Na2Mn2Ge2O7 (P-31m)

The starting structure is that of K2Mg2Si2O7 (P-31m), with Mg replaced by Mn, K replaced by Na, and Si replaced by Ge.

VASP relaxed the atoms and the lattice in PBE+U, with PBE PAW potentials (O, Na_pv, Mn_pv, Ge_d), a 520 eV cutoff, Gaussian smearing of 0.05 eV, U = 3.9 eV on Mn d and 5×5×2 k-points along the computed cell's own vectors. r2SCAN was run once at that geometry, with no U, from the same starting spins. The spins are collinear and spin–orbit coupling is left out, so no moment has an orbital part. An atom's moment is the part within a sphere round it, so the atoms' moments needn't add up to the cell's. In a test, such moments on V to Ni lay typically 0.2 to 0.4 μB from measured ordered moments. In a test, a search of spin orders like the one below ended with antiparallel spins for three in four known antiferromagnets, and with parallel ones for seven in eight ferromagnets.

Computing times, on virtual CPUs of a shared Intel Xeon server
Method | k-points | Work | Runs | Total CPU time
PBE+U (VASP) | 5×5×2 | 1 cell of 26 atoms, relaxed | 8 | 2.1 h
r2SCAN (VASP) | 5×5×2 | 1 cell of 26 atoms, fixed geometry | 1 | 39 min
A total includes any relaxation, mostly from another method's geometry, and further runs for band edges, spin states, other properties or references, whose cells and meshes can differ.

A machine-learned potential finds that the relaxed structure, once disturbed, distorts and gains about 15 meV per atom or more. The PBE+U formation energy is against the pure elements, each relaxed by the same method but with no U on Mn. It includes the fitted corrections of Wang et al. (2021) that the Materials Project uses: −0.687 eV for each O and −1.668 eV for each Mn. In a test on known compounds, such values lay typically 0.05 eV per atom from measured enthalpies, and over 0.18 in one case of ten. It doesn't show whether the crystal is stable against other compounds.

The crystal is trigonal (P-31m). Its 26-atom cell in extended XYZ format, in Å:
26
Lattice="5.3244 0 0 -2.6622 4.6111 0 0 0 13.6714" pbc="T T T"
O 0 0 3.418
O 3.578 0 1.312
O 0.873 1.512 1.312
O -1.789 3.099 1.312
O 1.746 0 5.524
O 1.789 3.099 5.524
O -0.873 1.512 5.524
O 0 0 10.254
O 3.578 0 8.147
O 0.873 1.512 8.147
O -1.789 3.099 8.147
O 1.746 0 12.36
O 1.789 3.099 12.36
O -0.873 1.512 12.36
Na 0 3.074 3.418
Na 2.662 1.537 3.418
Na 0 3.074 10.254
Na 2.662 1.537 10.254
Mn 2.662 1.537 0
Mn 0 3.074 0
Mn 2.662 1.537 6.836
Mn 0 3.074 6.836
Ge 0 0 5.191
Ge 0 0 1.645
Ge 0 0 12.027
Ge 0 0 8.48

Spin moments in μB, in the same order of atoms:
PBE+U: 0.00 0.00 0.00 0.00 0.00 0.00 0.00 0.00 0.00 0.00 0.00 0.00 0.00 0.00 0.00 0.00 0.00 0.00 4.61 −4.61 −4.61 4.61 0.00 0.00 0.00 0.00
r2SCAN: 0.00 0.00 0.00 0.00 0.00 0.00 0.00 0.00 0.00 0.00 0.00 0.00 0.00 0.00 0.00 0.00 0.00 0.00 4.53 −4.53 −4.53 4.53 0.00 0.00 0.00 0.00

Net spin moment of the 26-atom cell: PBE+U gives 0.00 μB, r2SCAN gives 0.00 μB
Formation energy: PBE+U gives −2.066 eV/atom
Volume: PBE+U gives 12.91 Å³ per atom

In PBE+U the state given has antiparallel spins that cancel, and a gap at the computed k-points. Its spins started with sizes of 5 μB on Mn. The cell was doubled to hold this order. The crystal was first relaxed from a start with parallel spins, and two other patterns of signs were then tried at that geometry. The lower lay 40 meV per atom of Mn below the first state, so it was relaxed in its turn and is the one given. The first had parallel spins, with a net moment of 20.00 μB for this cell. An order that wasn't tried may lie lower. The relaxation kept the symmetry of the atoms and their starting spins. Any distortions of under 0.02 Å were then averaged out.